Relaxed structures: Ge3N4

Biaxial strain was applied to Ge3N4 in the (0001) plane. Positive strain is tensile. The atoms and the rest of the lattice relaxed, so that the only stress is the imposed one.

Ge3N4 (P63/m), +0.5% biaxial strain in the (0001) plane, relaxed in PBE (GPAW):
{"group": "P6_3/m", "cell": {"a": 8.198, "c": 3.117}, "sites": [["Ge", "6h", 0.1714, 0.4066, 0.75], ["N", "2d", "1/3", "2/3", 0.75], ["N", "6h", 0.0272, 0.3308, 0.25]]}

Ge3N4 (P63/m), +1% biaxial strain in the (0001) plane, other dimensions held, relaxed in PBE (GPAW):
{"group": "P6_3/m", "cell": {"a": 8.239, "c": 3.124}, "sites": [["Ge", "6h", 0.1725, 0.4066, 0.75], ["N", "2d", "1/3", "2/3", 0.75], ["N", "6h", 0.0281, 0.331, 0.25]]}
